Relaxed structures: FeAs2

In FeAs2, every As atom was replaced by P or Sb. Each began in the structure of FeAs2, and the atoms and the lattice relaxed within its symmetry.

FeP2 (Pnnm), held on the lattice of FeAs2, relaxed in PBE (GPAW):
{"group": "Pnnm", "cell": {"a": 5.315, "b": 6.002, "c": 2.891}, "sites": [["Fe", "2a", 0, 0, 0], ["P", "4g", 0.1732, 0.3709, 0]]}
